Cubic BaSrLiRuO6 from first principles

BaSrLiRuO6 was derived from Ba2CaRuO6 (Fm-3m) by replacing 50% of the Ba by Sr in an ordered pattern, then replacing Ca by Li.

How was it computed?
The geometry is from r2SCAN (our DFT code, 500 eV cutoff) under symmetry constraints. Values from the hybrid HSE06 (our DFT code), PBEsol (VASP) and the machine-learned potential MACE-MPA-0 follow a separate relaxation.

Computing times, on virtual CPUs of a shared AMD EPYC server
Method | k-points | One run
r2SCAN (our DFT code) | 7×7×7 | 26 s on 1 CPU
r2SCAN (VASP) | 7×7×7 | not given
PBEsol (VASP) | 7×7×7 | not given
r2SCAN+rVV10 (our DFT code) | 7×7×7 | 19 s on 1 CPU
OFR2 (VASP) | 7×7×7 | not given
HSE06 (our DFT code) | 7×7×7 | 63 s on 6 CPUs
MACE-MPA-0 | n/a | under 1 s on 1 CPU
PBEsol+DMFT (w2dynamics) | 10×10×10 | not given
One run is the wall time to compute the 10-atom cell from scratch, at fixed geometry with those k-points, plus any analysis of its bands, orbitals and charges, which differs between methods. DMFT's k-points and times are for primitive cells, which can have fewer atoms, and one run covers its bands and all the iterations of its loop.

HSE06 tends to make a metal's bands too wide and its moments too large, so a GGA is often nearer to measurement. The density of states is a broadened average over interpolated bands, and can be 20% or more from the value at the Fermi level itself.

Where are the atoms?
Cubic, F-43m (No. 216), with a = 7.927 Å
O 24f (0, 0, 0.263)
Li 4a (0, 0, 0)
Ru 4b (0, 0, 1/2)
Sr 4d (1/4, 1/4, 3/4)
Ba 4c (1/4, 1/4, 1/4)

What is known of its stability?
At 0 K, HSE06 finds it unstable, with imaginary vibration at the zone centre (down to 29i cm⁻¹).

What does the calculation predict?
Formation energy (eV/atom): r2SCAN gives −2.068, HSE06 gives −1.754, PBEsol gives −2.021, MACE-MPA-0 gives −2.008
Volume per atom (Å³): r2SCAN gives 12.45, HSE06 gives 12.39, PBEsol gives 12.19, MACE-MPA-0 gives 13.06
Bulk modulus (GPa): HSE06 gives 98, MACE-MPA-0 gives 87
Density of states at E_F (states/eV per atom): r2SCAN gives 0.57, HSE06 gives 0.46, PBEsol gives 0.53
Shear modulus (GPa): HSE06 gives 42, MACE-MPA-0 gives 39
Debye temperature from elasticity (K): HSE06 gives 390, MACE-MPA-0 gives 380
Highest phonon at Γ (cm⁻¹): HSE06 gives 768, MACE-MPA-0 gives 683

It has no band gap in r2SCAN, and the states at the Fermi level are mainly O p and Ru d. It has none in HSE06 either. Dynamical mean-field theory (PBEsol+DMFT in w2dynamics; U = 4.8 eV and J = 0.62 eV on Ru d; a static U of 8 eV on O p) describes the paramagnet at 600 K. Such results depend on U and J, and some true Mott insulators stay metals. The paramagnet is a Fermi liquid. It has a mass enhancement of 1.2 and no large unscreened d moment.